Relaxed structures: La3MoO6

One point defect at a time was put into La3MoO6: O vacancy (next to 1 Mo); La vacancy. The perfect cell has 40 atoms. Its lattice was held, and the atoms relaxed.

La3MoO6 (R-3), spin-polarized, not the ground state, relaxed in HSE06:
{"group": "R-3", "cell": {"a": 10.061, "c": 11.122}, "sites": [["La", "18f", 0.0424, 0.7757, 0.1987], ["Mo", "3a", 0, 0, 0], ["Mo", "3b", 0, 0, 0.5], ["O", "18f", 0.028, 0.8428, 0.8896], ["O", "18f", 0.033, 0.8286, 0.405]]}

La3MoO6 (R-3), spin-polarized, not the ground state, relaxed in PBEsol:
{"group": "R-3", "cell": {"a": 10.109, "c": 10.672}, "sites": [["La", "18f", 0.0443, 0.7762, 0.1902], ["Mo", "3a", 0, 0, 0], ["Mo", "3b", 0, 0, 0.5], ["O", "18f", 0.0291, 0.8394, 0.8977], ["O", "18f", 0.0373, 0.8336, 0.4029]]}

A neutral O vacancy (next to 1 Mo) in La3MoO6 (R-3), 40-atom cell, spin-polarized, not the ground state, relaxed in HSE06 (doubtful: the result may have an error that comes from the set-up or the analysis):
39
Lattice="0 5.8089 7.4145 5.0306 2.9044 -7.4145 -5.0306 2.9044 -7.4145" pbc="T T T"
O -1.172 4.311 -10.34
O 1.928 5.511 -10.306
O -0.689 7.599 -10.308
Mo 0.013 5.812 -9.271
O 0.698 4.022 -8.224
O -1.875 6.087 -8.223
O 1.194 7.313 -8.219
O 3.312 3.157 -6.177
O -3.962 4.27 -6.166
O 0.677 9.953 -6.152
La 0.918 3.482 -5.928
La -2.476 6.167 -5.921
La 1.552 7.748 -5.913
La -2.571 2.516 -5.217
La 4.115 5.229 -5.197
La -1.519 9.661 -5.243
O -1.073 4.433 -4.942
O 1.718 5.545 -4.91
O -0.652 7.4 -4.932
Mo -0.009 5.791 -3.705
O 0.631 4.17 -2.465
O -1.74 6.046 -2.474
O 1.064 7.158 -2.47
La 1.604 1.961 -2.262
La -4.144 6.435 -2.192
La 2.526 9.054 -2.242
La -1.58 3.903 -1.495
La 2.464 5.433 -1.495
La -0.924 8.134 -1.499
O 3.923 7.362 -1.209
O -3.303 8.513 -1.227
Mo -0.038 0.103 -0.056
O -1.186 4.308 0.781
O 1.895 5.51 0.793
O -0.696 7.581 0.79
Mo 0.009 5.804 1.852
O 0.698 4.034 2.919
O -1.882 6.075 2.912
O 1.213 7.302 2.888

A neutral O vacancy (next to 1 Mo) in La3MoO6 (R-3), 40-atom cell, spin-polarized, not the ground state, relaxed in PBEsol (doubtful: the result may have an error that comes from the set-up or the analysis):
39
Lattice="0 5.8363 7.1146 5.0544 2.9181 -7.1146 -5.0544 2.9181 -7.1146" pbc="T T T"
O -1.196 4.386 -9.969
O 1.897 5.499 -9.952
O -0.646 7.641 -9.869
Mo 0.014 5.834 -8.899
O 0.677 4.044 -7.886
O 1.224 7.277 -7.858
O -1.845 6.138 -7.842
O 0.706 9.911 -6.107
O 3.289 3.237 -6.031
O -3.99 4.384 -6.044
La 0.901 3.484 -5.608
La -2.5 6.227 -5.553
La 1.576 7.76 -5.584
La -2.597 2.514 -5.152
La -1.533 9.728 -5.157
La 4.146 5.286 -5.007
O -1.113 4.416 -4.648
O 1.754 5.547 -4.614
O -0.665 7.492 -4.618
Mo -0.009 5.811 -3.541
O 1.122 7.214 -2.462
O 0.634 4.136 -2.438
O -1.793 6.074 -2.447
La 1.64 1.955 -2.082
La 2.556 9.107 -2.083
La -4.184 6.477 -1.926
La -0.899 8.187 -1.556
La -1.625 3.92 -1.543
La 2.467 5.434 -1.503
O 3.878 7.353 -1.028
O -3.241 8.562 -1.048
Mo -0.028 0.09 -0.029
O -1.199 4.353 0.727
O -0.652 7.61 0.724
O 1.875 5.495 0.764
Mo 0.006 5.832 1.786
O -1.884 6.157 2.788
O 1.253 7.297 2.777
O 0.646 4.084 2.874

A neutral O vacancy (next to 1 Mo) in La3MoO6 (R-3), 40-atom cell, spin-polarized, not the ground state, relaxed in r2SCAN (doubtful: the result may have an error that comes from the set-up or the analysis):
39
Lattice="0 5.8628 7.2954 5.0774 2.9314 -7.2954 -5.0774 2.9314 -7.2954" pbc="T T T"
O -1.188 4.376 -10.198
O 1.927 5.546 -10.169
O -0.673 7.669 -10.138
Mo 0.013 5.864 -9.122
O 0.69 4.063 -8.084
O -1.875 6.155 -8.067
O 1.215 7.352 -8.07
O 3.325 3.213 -6.127
O -4.004 4.344 -6.118
O 0.697 10.011 -6.106
La 0.917 3.506 -5.791
La -2.507 6.238 -5.767
La 1.575 7.811 -5.768
La -2.6 2.531 -5.202
La -1.535 9.76 -5.223
La 4.157 5.291 -5.128
O -1.1 4.457 -4.821
O 1.749 5.586 -4.784
O -0.668 7.493 -4.801
Mo -0.011 5.841 -3.641
O 0.639 4.185 -2.459
O -1.778 6.098 -2.468
O 1.096 7.237 -2.474
La 1.632 1.973 -2.184
La 2.555 9.146 -2.169
La -4.189 6.496 -2.081
La -1.61 3.936 -1.522
La 2.485 5.472 -1.51
La -0.92 8.216 -1.533
O 3.936 7.407 -1.129
O -3.297 8.591 -1.149
Mo -0.044 0.119 -0.07
O -1.201 4.366 0.757
O 1.899 5.54 0.774
O -0.678 7.646 0.756
Mo 0.009 5.859 1.824
O 1.24 7.351 2.845
O 0.679 4.084 2.906
O -1.888 6.153 2.869

A neutral La vacancy in La3MoO6 (R-3), 40-atom cell, spin-polarized, not the ground state, relaxed in HSE06:
39
Lattice="0 5.8089 7.4145 5.0306 2.9044 -7.4145 -5.0306 2.9044 -7.4145" pbc="T T T"
O -1.086 4.846 -10.462
O 1.87 5.563 -10.423
O -0.624 7.678 -10.217
Mo 0.036 5.889 -9.29
O 1.249 7.368 -8.255
O 0.812 4.462 -8.213
O -1.809 6.137 -8.138
Mo 4.922 2.917 -7.389
O 0.608 9.964 -6.196
O 3.217 3.111 -6.107
La 0.853 3.417 -6.12
O -4.024 4.298 -6.147
La 1.536 7.721 -5.929
La -2.474 6.15 -5.825
La -2.571 2.502 -5.306
La 4.075 5.174 -5.101
La -1.534 9.642 -5.12
O -0.969 4.383 -5.046
O 1.609 5.452 -5.01
O -0.617 7.387 -4.97
Mo 0.019 5.808 -3.688
O -1.732 5.827 -2.86
O 1.16 7.021 -2.735
O 0.662 4.214 -2.414
La 2.431 9.077 -2.259
La -3.99 6.523 -2.163
La 1.651 1.886 -2.079
La -1.527 3.81 -1.509
La 2.486 5.451 -1.406
O -0.728 1.594 -1.248
O 3.875 7.398 -1.23
O -3.461 8.528 -1.151
O -1.135 4.334 0.882
O 1.86 5.506 0.881
O -0.592 7.352 0.98
Mo -0.007 5.786 1.926
O -1.93 6.068 2.918
O 0.648 4.049 2.953
O 1.163 7.014 3.061

A neutral La vacancy in La3MoO6 (R-3), 40-atom cell, spin-polarized, not the ground state, relaxed in PBEsol:
39
Lattice="0 5.8363 7.1146 5.0544 2.9181 -7.1146 -5.0544 2.9181 -7.1146" pbc="T T T"
O -1.12 4.874 -10.067
O 1.847 5.544 -10.039
O -0.604 7.705 -9.839
Mo 0.034 5.906 -8.903
O 1.266 7.347 -7.913
O 0.751 4.475 -7.815
O -1.793 6.196 -7.788
Mo 4.962 2.925 -7.082
O 3.213 3.136 -5.959
O -3.998 4.345 -5.991
O 0.636 9.96 -6.041
La 0.873 3.39 -5.707
La 1.563 7.74 -5.611
La -2.491 6.184 -5.505
La -2.562 2.485 -5.224
La 4.111 5.212 -5.003
La -1.538 9.68 -4.987
O -1.009 4.376 -4.751
O -0.628 7.445 -4.752
O 1.655 5.47 -4.747
Mo -0.002 5.857 -3.524
O -1.789 5.937 -2.733
O 1.151 7.129 -2.635
O 0.678 4.208 -2.382
La 2.406 9.136 -2.079
La -4.037 6.525 -1.988
La 1.681 1.907 -1.925
La -1.553 3.826 -1.557
La 2.496 5.467 -1.432
O -0.73 1.61 -1.122
O 3.893 7.412 -1.114
O -3.427 8.557 -1.031
O -1.154 4.377 0.797
O 1.831 5.505 0.828
O -0.554 7.387 0.877
Mo -0.008 5.808 1.83
O -1.882 6.111 2.818
O 0.602 4.095 2.855
O 1.19 7.102 2.92

A neutral La vacancy in La3MoO6 (R-3), 40-atom cell, spin-polarized, not the ground state, relaxed in r2SCAN:
39
Lattice="0 5.8628 7.2954 5.0774 2.9314 -7.2954 -5.0774 2.9314 -7.2954" pbc="T T T"
O -1.107 4.892 -10.3
O 1.875 5.598 -10.287
O -0.62 7.745 -10.067
Mo 0.036 5.941 -9.136
O 1.271 7.416 -8.123
O 0.803 4.514 -8.046
O -1.816 6.207 -7.989
Mo 4.97 2.942 -7.268
O -4.048 4.357 -6.093
O 0.619 10.029 -6.145
O 3.24 3.139 -6.044
La 0.867 3.418 -5.948
La 1.559 7.781 -5.801
La -2.497 6.206 -5.68
La -2.587 2.51 -5.303
La 4.121 5.23 -5.066
La -1.545 9.723 -5.065
O -0.983 4.402 -4.924
O 1.631 5.491 -4.897
O -0.621 7.465 -4.887
Mo 0.013 5.878 -3.617
O -1.77 5.92 -2.83
O 1.159 7.121 -2.698
O 0.673 4.25 -2.391
La 2.437 9.175 -2.19
La -4.043 6.579 -2.082
La 1.674 1.911 -2.001
La -1.552 3.84 -1.541
La 2.512 5.496 -1.412
O -0.74 1.614 -1.196
O 3.909 7.459 -1.187
O -3.461 8.607 -1.089
O -1.146 4.382 0.845
O 1.875 5.54 0.865
O -0.579 7.41 0.917
Mo -0.007 5.837 1.885
O 0.634 4.097 2.922
O -1.938 6.138 2.873
O 1.173 7.101 3.008
